Crystal record: KNaCdO2 (C2/m)

KNaCdO2 was built from RbNaCdO2 (C2/m) by replacing Rb by K.

Structure relaxed by HSE06 in our DFT code. Also run on that structure: mBJ (VASP). Relaxed separately: r2SCAN (our DFT code) and the machine-learned potential MACE-MPA-0.

Computing times, on virtual CPUs of a shared AMD EPYC server
Method | k-points | One run
HSE06 (our DFT code) | 4×4×4 | 48 s on 2 CPUs
r2SCAN (our DFT code) | 7×7×7 | 1.9 min on 1 CPU
mBJ (VASP) | 7×7×7 | not given
MVS (VASP) | 7×7×7 | not given
B3LYP (our DFT code) | 4×4×4 | 50 s on 2 CPUs
MACE-MPA-0 | n/a | under 1 s on 1 CPU
One run is the wall time to compute the 10-atom cell from scratch, at fixed geometry with those k-points, plus any analysis of its bands, orbitals and charges, which differs between methods. Semilocal runs correct the energies, forces and stresses of HSE06 (our DFT code) and B3LYP (our DFT code) for a coarse k-mesh, and a single run's time leaves them out.

The HSE06 k-mesh is coarse, which can put its gap about 0.05 eV off.

data_KNaCdO2
_symmetry_space_group_name_H-M 'C2/m'
_symmetry_Int_Tables_number 12
_cell_length_a 12.717
_cell_length_b 3.735
_cell_length_c 9.065
_cell_angle_alpha 90
_cell_angle_beta 126.71
_cell_angle_gamma 90
loop_
_atom_site_label
_atom_site_fract_x
_atom_site_fract_y
_atom_site_fract_z
O1 0.1623 0 0.5698
O2 0.4247 0 0.1645
Na1 0.3513 0 0.5837
K1 0.1806 0 0.1211
Cd1 0.0586 0 0.6946

K has 5 O at 2.80 to 2.94 Å; Na has 4 O at 2.27 to 2.36 Å; Cd has 4 O at 2.19 to 2.36 Å.

Property | Method and value
Band gap (eV) | HSE06 gives 2.47, r2SCAN gives 1.60, mBJ gives 3.23
Formation energy (eV/atom) | HSE06 gives −1.130, r2SCAN gives −1.300, MACE-MPA-0 gives −1.267
Volume per atom (Å³) | HSE06 gives 17.26, r2SCAN gives 17.00, MACE-MPA-0 gives 18.01
Bulk modulus (GPa) | MACE-MPA-0 gives 36
Harmonic-mean electron mass (m_e) | r2SCAN gives 0.325
Shear modulus (GPa) | MACE-MPA-0 gives 21
Debye temperature from elasticity (K) | MACE-MPA-0 gives 293
Highest TO phonon at Γ (cm⁻¹) | HSE06 gives 474, r2SCAN gives 475, MACE-MPA-0 gives 440

In HSE06 the gap is direct.

At 0 K, HSE06 finds no imaginary vibration at the zone centre.